Tetragonal NaBr2F from first principles

This crystal was modelled from CsBr2F (P4/mmm) by replacing Cs by Na.

Structure relaxed by LDA in the program Quantum ESPRESSO. Also run on that structure: G0W0@PBE (VASP). Relaxed separately: the machine-learned potential PET-MAD-S 1.6 and revTPSS (VASP).

Computing times, on virtual CPUs of a shared server
Method | k-points | One run
LDA (Quantum ESPRESSO) | 8×8×5 | 95 s on 1 CPU
revTPSS (VASP) | 8×8×5 | not given
HSE06 (VASP) | 4×4×3 | not given
G0W0@PBE (VASP) | 4×4×2 | not given
PET-MAD-S 1.6 | n/a | under 1 s on 1 CPU
One run is the wall time to compute the 4-atom cell from scratch, at fixed geometry with those k-points, plus any analysis of its bands, orbitals and charges, which differs between methods.

A machine-learned potential finds that this structure, once disturbed, distorts and gains at least 71 meV per atom. The G0W0@PBE gap is rough, as its k-mesh is coarse. The formation energy's elemental references include the Br2 molecule.

The crystal is tetragonal (P4/mmm). Its primitive cell in JSON:
{"lattice_angstrom": [[3.4864, 0.0, 0.0], [0.0, 3.4864, 0.0], [0.0, 0.0, 7.1822]], "species": ["F", "Br", "Br", "Na"], "fractional": [[0.5, 0.5, 0.0], [0.5, 0.5, 0.3372], [0.5, 0.5, 0.6628], [0.0, 0.0, 0.0]]}

Na has 4 F at 2.47 Å.

Property | Method and value
Band gap (eV) | LDA gives 0.07, G0W0@PBE gives 2.53, revTPSS gives 0.80
Formation energy (eV/atom) | LDA gives −1.464, PET-MAD-S 1.6 gives −1.406
Volume per atom (Å³) | LDA gives 21.82, PET-MAD-S 1.6 gives 23.78, revTPSS gives 24.33
Harmonic-mean electron mass (m_e) | revTPSS gives 0.370
Harmonic-mean hole mass (m_e) | revTPSS gives 1.22
Highest TO phonon at Γ (cm⁻¹) | LDA gives 292, PET-MAD-S 1.6 gives 292

At 0 K, LDA finds it unstable against strain, though LDA in the program ABINIT finds no imaginary vibration at the zone centre.